Relaxed structures: TiSnS4

Sheets with different numbers of (100) layers were taken from layered TiSnS4, stacked as in the bulk. Indices refer to the conventional cell of the ordered crystal (Cm). On the hexagonal axes of the simpler crystal in which Ti and Sn aren't told apart, (100) is of the type {0001}. Each sheet stands free in vacuum, and its atoms and in-plane lattice relaxed.

TiSnS4 (Cm), relaxed in PBE+D3(BJ) (VASP):
{"group": "Cm", "cell": {"a": 23.418, "b": 3.519, "c": 6.241, "beta": 105.34}, "sites": [["S", "2a", 0.0019, 0, 0.9877], ["S", "2a", 0.1237, 0, 0.7807], ["S", "2a", 0.1247, 0.5, 0.306], ["S", "2a", 0.2497, 0.5, 0.7281], ["S", "2a", 0.2519, 0, 0.2667], ["S", "2a", 0.3735, 0.5, 0.217], ["S", "2a", 0.3751, 0, 0.6942], ["S", "2a", 0.4998, 0, 0.5201], ["Sn", "2a", 0.1897, 0.5, 0.0197], ["Sn", "2a", 0.4395, 0, 0.1091], ["Ti", "2a", 0.185, 0, 0.52], ["Ti", "2a", 0.4353, 0.5, 0.6008]]}

A sheet of TiSnS4 (Cm), 1 layer, relaxed in PBE+D3(BJ) (VASP):
6
Lattice="3.5158 0 0 0 6.2207 0 0 0 15.8996" pbc="T T F"
S 1.758 3.223 6.533
S 0 6.158 6.493
Sn 1.758 1.037 7.955
Ti 0 4.148 7.954
S 0 2.137 9.416
S 1.758 5.072 9.376

A sheet of TiSnS4 (Cm), 2 layers, relaxed in PBE+D3(BJ) (VASP):
12
Lattice="3.5141 0 0 0 6.2218 0 0 0 21.5415" pbc="T T F"
S 0 6.11 6.443
S 1.757 3.238 6.492
Sn 1.757 1.054 7.824
Ti 0 4.112 7.994
S 1.757 5.084 9.33
S 0 2.089 9.359
S 1.757 3.166 12.191
S 0 6.114 12.229
Ti 1.757 5.183 13.625
Sn 0 2.081 13.672
S 1.757 0.96 15.111
S 0 4.264 15.066

A sheet of TiSnS4 (Cm), 3 layers, relaxed in PBE+D3(BJ) (VASP):
18
Lattice="3.5149 0 0 0 6.2212 0 0 0 27.1918" pbc="T T F"
S 0 6.112 6.41
S 1.757 3.238 6.458
Sn 1.757 1.055 7.794
Ti 0 4.115 7.959
S 0 2.091 9.326
S 1.757 5.083 9.296
S 1.757 3.19 12.14
S 0 6.064 12.193
Sn 0 2.032 13.533
Ti 1.757 5.184 13.677
S 1.757 0.98 15.047
S 0 4.219 15.029
S 0 0.097 17.906
S 1.757 3.05 17.869
Ti 1.757 1.039 19.3
Sn 0 4.13 19.351
S 0 1.944 20.744
S 1.757 5.253 20.785
